Relaxed structures: In4Sb3N

In In4Sb3N, a fraction x of the In atoms was replaced by Al. Every composition used one cell of 8 atoms with 4 of these sites, and the atoms and the lattice relaxed.

In4Sb3N (P-43m), relaxed in TPSS (VASP):
{"group": "P-43m", "cell": {"a": 6.194}, "sites": [["In", "4e", 0.2879, 0.2879, 0.2879], ["N", "1b", 0.5, 0.5, 0.5], ["Sb", "3d", 0, 0, 0.5]]}

In4Sb3N (P-43m), relaxed in rev-vdW-DF2 (CP2K):
{"group": "P-43m", "cell": {"a": 6.242}, "sites": [["In", "4e", 0.2885, 0.2885, 0.2885], ["N", "1b", 0.5, 0.5, 0.5], ["Sb", "3d", 0, 0, 0.5]]}

AlIn3Sb3N (R3m), relaxed in r2SCAN (VASP):
{"group": "R3m", "cell": {"a": 8.555, "c": 10.423}, "sites": [["Al", "3a", 0, 0, 0.9375], ["In", "9b", 0.1861, 0.3721, 0.3534], ["N", "3a", 0, 0, 0.7557], ["Sb", "9b", 0.0328, 0.5164, 0.7489]]}

AlIn3Sb3N (R3m), relaxed in PBEsol (VASP):
{"group": "R3m", "cell": {"a": 8.475, "c": 10.435}, "sites": [["Al", "3a", 0, 0, 0.9297], ["In", "9b", 0.1847, 0.3693, 0.3556], ["N", "3a", 0, 0, 0.749], ["Sb", "9b", 0.0414, 0.5207, 0.7515]]}

AlIn3Sb3N (R3m), relaxed in TPSS (VASP):
{"group": "R3m", "cell": {"a": 8.568, "c": 10.508}, "sites": [["Al", "3a", 0, 0, 0.9299], ["In", "9b", 0.1844, 0.3688, 0.3562], ["N", "3a", 0, 0, 0.7507], ["Sb", "9b", 0.0417, 0.5208, 0.7503]]}

AlIn3Sb3N (R3m), relaxed in rev-vdW-DF2 (CP2K):
{"group": "R3m", "cell": {"a": 8.629, "c": 10.611}, "sites": [["Al", "3a", 0, 0, 0.9306], ["In", "9b", 0.185, 0.3701, 0.3556], ["N", "3a", 0, 0, 0.752], ["Sb", "9b", 0.0409, 0.5204, 0.7502]]}

Al2In2Sb3N (Cmm2), relaxed in r2SCAN (VASP):
{"group": "Cmm2", "cell": {"a": 8.377, "b": 8.437, "c": 5.886}, "sites": [["Al", "4d", 0.1908, 0.5, 0.9524], ["In", "4e", 0, 0.2726, 0.5393], ["N", "2b", 0, 0.5, 0.7714], ["Sb", "2a", 0, 0, 0.8062], ["Sb", "4c", 0.25, 0.25, 0.2195]]}

Al2In2Sb3N (Cmm2), relaxed in PBEsol (VASP):
{"group": "Cmm2", "cell": {"a": 8.365, "b": 8.637, "c": 5.63}, "sites": [["Al", "4e", 0, 0.1844, 0.0614], ["In", "4d", 0.2363, 0, 0.4594], ["N", "2a", 0, 0, 0.2447], ["Sb", "2b", 0, 0.5, 0.15], ["Sb", "4c", 0.25, 0.25, 0.7819]]}

Al2In2Sb3N (Cmm2), relaxed in TPSS (VASP):
{"group": "Cmm2", "cell": {"a": 8.44, "b": 8.693, "c": 5.679}, "sites": [["Al", "4e", 0, 0.1836, 0.0605], ["In", "4d", 0.2374, 0, 0.4598], ["N", "2a", 0, 0, 0.2409], ["Sb", "2b", 0, 0.5, 0.1502], ["Sb", "4c", 0.25, 0.25, 0.7841]]}

Al2In2Sb3N (Cmm2), relaxed in rev-vdW-DF2 (CP2K):
{"group": "Cmm2", "cell": {"a": 8.488, "b": 8.691, "c": 5.805}, "sites": [["Al", "4e", 0, 0.1849, 0.0561], ["In", "4d", 0.234, 0, 0.4604], ["N", "2a", 0, 0, 0.2359], ["Sb", "2b", 0, 0.5, 0.1635], ["Sb", "4c", 0.25, 0.25, 0.7838]]}

Al3InSb3N (R3m), relaxed in r2SCAN (VASP):
{"group": "R3m", "cell": {"a": 8.181, "c": 10.162}, "sites": [["Al", "9b", 0.0688, 0.5344, 0.4882], ["In", "3a", 0, 0, 0.5271], ["N", "3a", 0, 0, 0.765], ["Sb", "9b", 0.0241, 0.512, 0.7478]]}

Al3InSb3N (R3m), relaxed in PBEsol (VASP):
{"group": "R3m", "cell": {"a": 8.186, "c": 10.032}, "sites": [["Al", "9b", 0.0719, 0.536, 0.4878], ["In", "3a", 0, 0, 0.5244], ["N", "3a", 0, 0, 0.7609], ["Sb", "9b", 0.0285, 0.5142, 0.7504]]}

Al3InSb3N (R3m), relaxed in TPSS (VASP):
{"group": "R3m", "cell": {"a": 8.209, "c": 10.175}, "sites": [["Al", "9b", 0.0711, 0.5355, 0.4882], ["In", "3a", 0, 0, 0.5265], ["N", "3a", 0, 0, 0.7641], ["Sb", "9b", 0.0274, 0.5137, 0.7483]]}

Al3InSb3N (R3m), relaxed in rev-vdW-DF2 (CP2K):
{"group": "R3m", "cell": {"a": 8.256, "c": 10.275}, "sites": [["Al", "9b", 0.0693, 0.5347, 0.4882], ["In", "3a", 0, 0, 0.5288], ["N", "3a", 0, 0, 0.7656], ["Sb", "9b", 0.0254, 0.5127, 0.747]]}

Al4Sb3N (P-43m), relaxed in TPSS (VASP):
{"group": "P-43m", "cell": {"a": 5.708}, "sites": [["Al", "4e", 0.2974, 0.2974, 0.2974], ["N", "1b", 0.5, 0.5, 0.5], ["Sb", "3d", 0, 0, 0.5]]}

Al4Sb3N (P-43m), relaxed in rev-vdW-DF2 (CP2K):
{"group": "P-43m", "cell": {"a": 5.743}, "sites": [["Al", "4e", 0.2965, 0.2965, 0.2965], ["N", "1b", 0.5, 0.5, 0.5], ["Sb", "3d", 0, 0, 0.5]]}
